Relaxed structures: MgCdHg2Te4

In MgCdHg2Te4, every Te atom was replaced by S or Se. Each began in the structure of MgCdHg2Te4, and the atoms and the lattice relaxed within its symmetry.

MgCdHg2Te4 (Cm), relaxed in PBEsol (our DFT code):
{"group": "Cm", "cell": {"a": 15.165, "b": 4.601, "c": 7.948, "beta": 100.14}, "sites": [["Cd", "2a", 0.4991, 0, 0.4999], ["Hg", "2a", 0.25, 0.5, 0.2496], ["Hg", "2a", 0.2502, 0, 0.7509], ["Mg", "2a", 0.4987, 0.5, 0.9983], ["Te", "2a", 0.186, 0, 0.0624], ["Te", "2a", 0.1877, 0.5, 0.5629], ["Te", "2a", 0.4388, 0.5, 0.3109], ["Te", "2a", 0.4395, 0, 0.815]]}

MgCdHg2Te4 (Cm), relaxed in LDA (CP2K):
{"group": "Cm", "cell": {"a": 15.101, "b": 4.576, "c": 7.907, "beta": 100.17}, "sites": [["Cd", "2a", 0.4997, 0, 0.5003], ["Hg", "2a", 0.2498, 0.5, 0.249], ["Hg", "2a", 0.2501, 0, 0.7499], ["Mg", "2a", 0.4987, 0.5, 0.9998], ["Te", "2a", 0.1863, 0, 0.0618], ["Te", "2a", 0.1878, 0.5, 0.5622], ["Te", "2a", 0.4384, 0.5, 0.3122], ["Te", "2a", 0.4391, 0, 0.8148]]}

MgCdHg2S4 (Cm), relaxed in r2SCAN (our DFT code):
{"group": "Cm", "cell": {"a": 13.665, "b": 4.146, "c": 7.167, "beta": 100.14}, "sites": [["Cd", "2a", 0.4983, 0, 0.5002], ["Hg", "2a", 0.2494, 0.5, 0.2466], ["Hg", "2a", 0.253, 0, 0.7542], ["Mg", "2a", 0.4977, 0.5, 0.9982], ["S", "2a", 0.1801, 0, 0.0597], ["S", "2a", 0.1879, 0.5, 0.5632], ["S", "2a", 0.4399, 0.5, 0.3047], ["S", "2a", 0.4436, 0, 0.8232]]}

MgCdHg2S4 (Cm), relaxed in LDA (CP2K):
{"group": "Cm", "cell": {"a": 13.479, "b": 4.106, "c": 7.071, "beta": 100.33}, "sites": [["Cd", "2a", 0.4987, 0, 0.5003], ["Hg", "2a", 0.2487, 0.5, 0.2462], ["Hg", "2a", 0.2523, 0, 0.7522], ["Mg", "2a", 0.4977, 0.5, 0.9993], ["S", "2a", 0.1827, 0, 0.0599], ["S", "2a", 0.1884, 0.5, 0.563], ["S", "2a", 0.439, 0.5, 0.3081], ["S", "2a", 0.4425, 0, 0.821]]}

MgCdHg2Se4 (Cm), relaxed in PBEsol (our DFT code):
{"group": "Cm", "cell": {"a": 14.175, "b": 4.312, "c": 7.442, "beta": 100.2}, "sites": [["Cd", "2a", 0.4986, 0, 0.4999], ["Hg", "2a", 0.2496, 0.5, 0.248], ["Hg", "2a", 0.2517, 0, 0.7528], ["Mg", "2a", 0.4977, 0.5, 0.9978], ["Se", "2a", 0.1829, 0, 0.0611], ["Se", "2a", 0.1878, 0.5, 0.5632], ["Se", "2a", 0.4397, 0.5, 0.308], ["Se", "2a", 0.4421, 0, 0.8192]]}

MgCdHg2Se4 (Cm), relaxed in LDA (CP2K):
{"group": "Cm", "cell": {"a": 14.084, "b": 4.287, "c": 7.391, "beta": 100.27}, "sites": [["Cd", "2a", 0.4992, 0, 0.5005], ["Hg", "2a", 0.249, 0.5, 0.2467], ["Hg", "2a", 0.2515, 0, 0.7512], ["Mg", "2a", 0.4976, 0.5, 0.9997], ["Se", "2a", 0.1835, 0, 0.0602], ["Se", "2a", 0.1882, 0.5, 0.5625], ["Se", "2a", 0.4391, 0.5, 0.31], ["Se", "2a", 0.4417, 0, 0.8192]]}
